Relaxed structures: MnCo7

Hydrostatic pressure was applied to MnCo7. The atoms and the lattice relaxed at each pressure.

MnCo7 (Fm-3m), spin-polarized, relaxed in PBEsol (VASP):
{"group": "Fm-3m", "cell": {"a": 6.925}, "sites": [["Co", "4b", 0, 0, 0.5], ["Co", "24d", 0, 0.25, 0.25], ["Mn", "4a", 0, 0, 0]]}

MnCo7 (Fm-3m), at 3 GPa, spin-polarized, relaxed in PBEsol (VASP):
{"group": "Fm-3m", "cell": {"a": 6.893}, "sites": [["Co", "4b", 0, 0, 0.5], ["Co", "24d", 0, 0.25, 0.25], ["Mn", "4a", 0, 0, 0]]}

MnCo7 (Fm-3m), at 3 GPa, spin-polarized, relaxed in r2SCAN (VASP) (doubtful):
{"group": "Fm-3m", "cell": {"a": 7.064}, "sites": [["Co", "4b", 0, 0, 0.5], ["Co", "24d", 0, 0.25, 0.25], ["Mn", "4a", 0, 0, 0]]}

MnCo7 (Fm-3m), at 6 GPa, spin-polarized, relaxed in PBEsol (VASP):
{"group": "Fm-3m", "cell": {"a": 6.863}, "sites": [["Co", "4b", 0, 0, 0.5], ["Co", "24d", 0, 0.25, 0.25], ["Mn", "4a", 0, 0, 0]]}

MnCo7 (Fm-3m), at 6 GPa, spin-polarized, relaxed in r2SCAN (VASP) (doubtful):
{"group": "Fm-3m", "cell": {"a": 7.029}, "sites": [["Co", "4b", 0, 0, 0.5], ["Co", "24d", 0, 0.25, 0.25], ["Mn", "4a", 0, 0, 0]]}

MnCo7 (Fm-3m), at 9 GPa, spin-polarized, relaxed in PBEsol (VASP):
{"group": "Fm-3m", "cell": {"a": 6.835}, "sites": [["Co", "4b", 0, 0, 0.5], ["Co", "24d", 0, 0.25, 0.25], ["Mn", "4a", 0, 0, 0]]}

MnCo7 (Fm-3m), at 9 GPa, spin-polarized, relaxed in r2SCAN (VASP) (doubtful):
{"group": "Fm-3m", "cell": {"a": 6.996}, "sites": [["Co", "4b", 0, 0, 0.5], ["Co", "24d", 0, 0.25, 0.25], ["Mn", "4a", 0, 0, 0]]}
